Relaxed structures: Hf4Nb2CN5

The amount of O in Hf4Nb2CN5 was varied, by putting it in place of one N atom (site 3 of 3) in cells of 48 and 12 atoms. In each cell the atoms and the lattice relaxed.

Hf4Nb2CN5 (P-3m1), relaxed in LDA (Quantum ESPRESSO):
{"group": "P-3m1", "cell": {"a": 3.063, "c": 16.201}, "sites": [["C", "1a", 0, 0, 0], ["Hf", "2d", "1/3", "2/3", 0.5815], ["Hf", "2d", "1/3", "2/3", 0.9184], ["N", "1b", 0, 0, 0.5], ["N", "2c", 0, 0, 0.1722], ["N", "2c", 0, 0, 0.3325], ["Nb", "2d", "1/3", "2/3", 0.2508]]}

Hf4Nb2CN5 (P-3m1), relaxed in rSCAN (VASP):
{"group": "P-3m1", "cell": {"a": 3.094, "c": 16.382}, "sites": [["C", "1a", 0, 0, 0], ["Hf", "2d", "1/3", "2/3", 0.581], ["Hf", "2d", "1/3", "2/3", 0.919], ["N", "1b", 0, 0, 0.5], ["N", "2c", 0, 0, 0.1717], ["N", "2c", 0, 0, 0.3333], ["Nb", "2d", "1/3", "2/3", 0.2509]]}

Hf4Nb2CN5 (P-3m1), relaxed in PBE (CP2K):
{"group": "P-3m1", "cell": {"a": 3.112, "c": 16.443}, "sites": [["C", "1a", 0, 0, 0], ["Hf", "2d", "1/3", "2/3", 0.5811], ["Hf", "2d", "1/3", "2/3", 0.9192], ["N", "1b", 0, 0, 0.5], ["N", "2c", 0, 0, 0.1714], ["N", "2c", 0, 0, 0.3334], ["Nb", "2d", "1/3", "2/3", 0.2508]]}

O substituting for N (site 3 of 3) in Hf4Nb2CN5 (P-3m1), 5% O, relaxed in PBEsol (VASP):
{"group": "P-3m1", "cell": {"a": 6.157, "c": 16.313}, "sites": [["C", "1a", 0, 0, 0], ["C", "3e", 0, 0.5, 0], ["Hf", "2d", "1/3", "2/3", 0.0813], ["Hf", "2d", "1/3", "2/3", 0.4188], ["Hf", "6i", 0.1666, 0.3332, 0.9187], ["Hf", "6i", 0.1687, 0.3374, 0.5831], ["N", "2c", 0, 0, 0.1725], ["N", "2c", 0, 0, 0.334], ["N", "3f", 0, 0.5, 0.5], ["N", "6i", 0.0003, 0.5001, 0.1721], ["N", "6i", 0.0012, 0.5006, 0.6676], ["Nb", "2d", "1/3", "2/3", 0.75], ["Nb", "6i", 0.1666, 0.3332, 0.2509], ["O", "1b", 0, 0, 0.5]]}

O substituting for N (site 3 of 3) in Hf4Nb2CN5 (P-3m1), 20% O, relaxed in PBEsol (VASP):
12
Lattice="3.0694 0 0 -1.5347 2.6582 0 0 0 16.4474" pbc="T T T"
C 0 0 0
Hf 1.535 0.886 1.324
N 0 0 2.812
Nb 0 1.772 4.1
N 0 0 5.455
Hf 1.535 0.886 6.798
O 0 0 8.224
Hf 0 1.772 9.649
N 0 0 10.992
Nb 1.535 0.886 12.348
N 0 0 13.635
Hf 0 1.772 15.124

O substituting for N (site 3 of 3) in Hf4Nb2CN5 (P-3m1), 20% O, relaxed in LDA (Quantum ESPRESSO):
12
Lattice="3.05 0 0 -1.525 2.6414 0 0 0 16.3601" pbc="T T T"
C 0 0 0
Hf 1.525 0.88 1.321
N 0 0 2.797
Nb 0 1.761 4.079
N 0 0 5.426
Hf 1.525 0.88 6.765
O 0 0 8.18
Hf 0 1.761 9.595
N 0 0 10.934
Nb 1.525 0.88 12.281
N 0 0 13.563
Hf 0 1.761 15.039

O substituting for N (site 3 of 3) in Hf4Nb2CN5 (P-3m1), 20% O, relaxed in rSCAN (VASP):
12
Lattice="3.0798 0 0 -1.5399 2.6672 0 0 0 16.5778" pbc="T T T"
C 0 0 0
Hf 1.54 0.889 1.324
N 0 0 2.82
Nb 0 1.778 4.125
N 0 0 5.497
Hf 1.54 0.889 6.848
O 0 0 8.289
Hf 0 1.778 9.73
N 0 0 11.081
Nb 1.54 0.889 12.452
N 0 0 13.758
Hf 0 1.778 15.254

O substituting for N (site 3 of 3) in Hf4Nb2CN5 (P-3m1), 20% O, relaxed in PBE (CP2K):
12
Lattice="3.1005 0 0 -1.5502 2.6851 0 0 0 16.6314" pbc="T T T"
C 0 0 0
Hf 1.55 0.895 1.327
N 0 0 2.825
Nb 0 1.79 4.136
N 0 0 5.522
Hf 1.55 0.895 6.866
O 0 0 8.316
Hf 0 1.79 9.766
N 0 0 11.109
Nb 1.55 0.895 12.495
N 0 0 13.807
Hf 0 1.79 15.304
